Relaxed structures: Pd2Ni2GeSi3

A uniaxial stress strained Pd2Ni2GeSi3 along [001]. Positive strain is tensile. Indices refer to the conventional cell of the ordered crystal (Pm). The atoms and the rest of the lattice relaxed, so that the only stress is the imposed one.

Pd2Ni2GeSi3 (Pm), -1.5% uniaxial strain along [001], relaxed in PBE (VASP):
{"group": "Pm", "cell": {"a": 5.482, "b": 3.481, "c": 5.874, "beta": 90.34}, "sites": [["Ge", "1a", 0.6616, 0, 0.9139], ["Ni", "1a", 0.506, 0, 0.3153], ["Ni", "1b", 0.4863, 0.5, 0.6791], ["Pd", "1a", 0.0078, 0, 0.2006], ["Pd", "1b", 0.0054, 0.5, 0.8028], ["Si", "1a", 0.2031, 0, 0.58], ["Si", "1b", 0.3349, 0.5, 0.0886], ["Si", "1b", 0.7949, 0.5, 0.4198]]}

Pd2Ni2GeSi3 (Pm), -0.75% uniaxial strain along [001], relaxed in PBE (VASP):
{"group": "Pm", "cell": {"a": 5.479, "b": 3.463, "c": 5.919, "beta": 90.39}, "sites": [["Ge", "1a", 0.6616, 0, 0.9153], ["Ni", "1a", 0.5058, 0, 0.3149], ["Ni", "1b", 0.4867, 0.5, 0.6794], ["Pd", "1a", 0.0076, 0, 0.2007], ["Pd", "1b", 0.0057, 0.5, 0.8025], ["Si", "1a", 0.2031, 0, 0.5784], ["Si", "1b", 0.3344, 0.5, 0.0875], ["Si", "1b", 0.7951, 0.5, 0.4214]]}

Pd2Ni2GeSi3 (Pm), +0.75% uniaxial strain along [001], relaxed in PBE (VASP):
{"group": "Pm", "cell": {"a": 5.47, "b": 3.43, "c": 6.008, "beta": 90.48}, "sites": [["Ge", "1a", 0.6616, 0, 0.918], ["Ni", "1a", 0.5055, 0, 0.3144], ["Ni", "1b", 0.4876, 0.5, 0.6796], ["Pd", "1a", 0.0071, 0, 0.201], ["Pd", "1b", 0.0063, 0.5, 0.8018], ["Si", "1a", 0.203, 0, 0.5753], ["Si", "1b", 0.3335, 0.5, 0.0853], ["Si", "1b", 0.7954, 0.5, 0.4244]]}

Pd2Ni2GeSi3 (Pm), +1.5% uniaxial strain along [001], relaxed in PBE (VASP):
{"group": "Pm", "cell": {"a": 5.469, "b": 3.412, "c": 6.053, "beta": 90.52}, "sites": [["Ge", "1a", 0.6617, 0, 0.9193], ["Ni", "1a", 0.5052, 0, 0.3141], ["Ni", "1b", 0.4881, 0.5, 0.6797], ["Pd", "1a", 0.0068, 0, 0.2013], ["Pd", "1b", 0.0066, 0.5, 0.8015], ["Si", "1a", 0.203, 0, 0.5739], ["Si", "1b", 0.3329, 0.5, 0.0843], ["Si", "1b", 0.7956, 0.5, 0.4259]]}

Pd2Ni2GeSi3 (Pm), +1.5% uniaxial strain along [001], other dimensions held, relaxed in PBE (VASP):
{"group": "Pm", "cell": {"a": 5.475, "b": 3.447, "c": 6.053, "beta": 90.44}, "sites": [["Ge", "1a", 0.6622, 0, 0.9183], ["Ni", "1a", 0.5049, 0, 0.3137], ["Ni", "1b", 0.4883, 0.5, 0.6802], ["Pd", "1a", 0.0066, 0, 0.2018], ["Pd", "1b", 0.007, 0.5, 0.8011], ["Si", "1a", 0.2037, 0, 0.5752], ["Si", "1b", 0.3325, 0.5, 0.0853], ["Si", "1b", 0.7948, 0.5, 0.4245]]}
